Computed properties of MgYPt2 (P4/mmm)

MgYPt2 was modelled from CaYPt2 (P4/mmm) by replacing Ca by Mg.

Method
The geometry is from r2SCAN (our DFT code, 500 eV cutoff) under symmetry constraints. Values from the hybrid HSE06 (our DFT code) follow a separate relaxation.

Computing times, on virtual CPUs of a shared Intel Xeon server
Method | k-points | One run
r2SCAN (our DFT code) | 11×11×6 | 60 s on 1 CPU
r2SCAN+SOC (our DFT code) | 11×11×6 | 78 s on 1 CPU
OFR2 (VASP) | 11×11×6 | not given
HSEsol+SOC (our DFT code) | 9×9×5 | 1.8 min on 8 CPUs
HSE06 (our DFT code) | 9×9×5 | 70 s on 2 CPUs
One run is the wall time to compute the 4-atom cell from scratch, at fixed geometry with those k-points, plus any analysis of its bands, orbitals and charges, which differs between methods.

The plasma energy is the unscreened one, from the bands' slopes on the Fermi surface, which was sampled on a fine grid of its own, and not on the k-mesh. It is not the plasmon's energy, which is shifted by transitions between bands. Among metals that have been measured, Drude fits to optical data mostly come within 10% of such values for simple and noble metals. They are up to about 40% lower for transition metals and their compounds, and lower still for strongly correlated ones. The mean over directions is a root mean square, and can be far from the value in any one direction: here the values in the basal plane and along c differ by a factor of up to 1.6. Spin-orbit coupling can matter with Pt: in tests on metals with 5d elements, it lowered the plasma energy by 5% typically and 17% at most. The product ρλ of resistivity and mean free path follows from the Fermi surface alone, which was sampled on a fine grid of its own, and not on the k-mesh. It assumes one mean free path λ for all electrons, and gives neither ρ nor λ by itself. The smaller it is, the less resistivity a thin film's or wire's surfaces add. As a guide to real films it is rough: among metals that have been measured, fits to resistivity against thickness match it for some, and are larger for most, at times tenfold. The mean over directions is a harmonic one, and can be far from the value in any one direction: here the values in the basal plane and along c differ by a factor of up to 2.2. Spin-orbit coupling can matter with Pt: in tests on W and Pt, it raised ρλ by 10 to 25%. HSE06 tends to make a metal's bands too wide and its moments too large, so a GGA is often nearer to measurement.

Structure
The crystal is tetragonal (P4/mmm). Its primitive cell in extended XYZ format, in Å:
4
Lattice="3.4808 0 0 0 3.4808 0 0 0 6.1139" pbc="T T T"
Mg 0 0 0
Y 0 0 3.057
Pt 1.74 1.74 1.402
Pt 1.74 1.74 4.712

Properties
Formation energy (eV/atom): r2SCAN gives −1.069, HSE06 gives −1.132
Volume per atom (Å³): r2SCAN gives 18.52, HSE06 gives 18.51
Drude plasma energy (mean over directions), in eV: r2SCAN gives 5.53
Resistivity times mean free path, ρλ (mean over directions), in 10⁻¹⁶ Ω m²: r2SCAN gives 15.7

It has no band gap in r2SCAN. It has none in HSEsol+SOC or HSE06 either. Local-orbital optB88-vdW in the program CP2K has no result, as it failed a test of convergence.

Stability
At 0 K, PBEsol in our DFT code finds an imaginary vibration in a supercell of 128 atoms, which may only come from too few k-points, though PBEsol in the program VASP finds no imaginary vibration at the zone centre.